CaAsO3 (Fm-3m)

CaAsO3 was derived from PbBiO3 (Fm-3m; itself made from BaBiO3 by substitution) by replacing Bi by Sb, then replacing Sb by As, then replacing Pb by Ca.

Method
We optimised the atoms and lattice with plane-wave PBEsol in GPAW, keeping the symmetry. We then ran SCAN (VASP) on the result. For comparison we relaxed it with the machine-learned potential SevenNet-l3i5.

Computing times, on virtual CPUs of a shared server
Method | k-points | One run
PBEsol (GPAW) | 6×6×6 | 3.6 min on 2 CPUs
SCAN (VASP) | 6×6×6 | not given
SevenNet-l3i5 | n/a | 1.2 s on 1 CPU
One run is the wall time to compute the 10-atom cell from scratch, at fixed geometry with those k-points, plus any analysis of its bands, orbitals and charges, which differs between methods.

A machine-learned potential finds that this structure, once disturbed, distorts and gains at least 204 meV per atom.

Properties
Band gap (eV): PBEsol gives 0.33, SCAN gives 0.43
Formation energy (eV/atom): PBEsol gives −1.882, SevenNet-l3i5 gives −1.806
Volume per atom (Å³): PBEsol gives 11.68, SevenNet-l3i5 gives 11.97
Harmonic-mean electron mass (m_e): PBEsol gives 0.236, SCAN gives 0.228

In PBEsol the gap is indirect; the valence edge is mainly O p and As s; the conduction edge is mainly As s and As p.

Stability
At 0 K, SevenNet-l3i5 finds it unstable against strain.

Structure
The crystal is cubic (Fm-3m). Its primitive cell in POSCAR format:
CaAsO3
1.0
0 3.8793 3.8793
3.8793 0 3.8793
3.8793 3.8793 0
O Ca As
6 2 2
Direct
0.7614 0.7614 0.2386
0.2386 0.2386 0.7614
0.2386 0.7614 0.7614
0.7614 0.2386 0.2386
0.7614 0.2386 0.7614
0.2386 0.7614 0.2386
0.75 0.75 0.75
0.25 0.25 0.25
0.5 0.5 0.5
0 0 0

As has 6 O at 1.85 to 2.03 Å.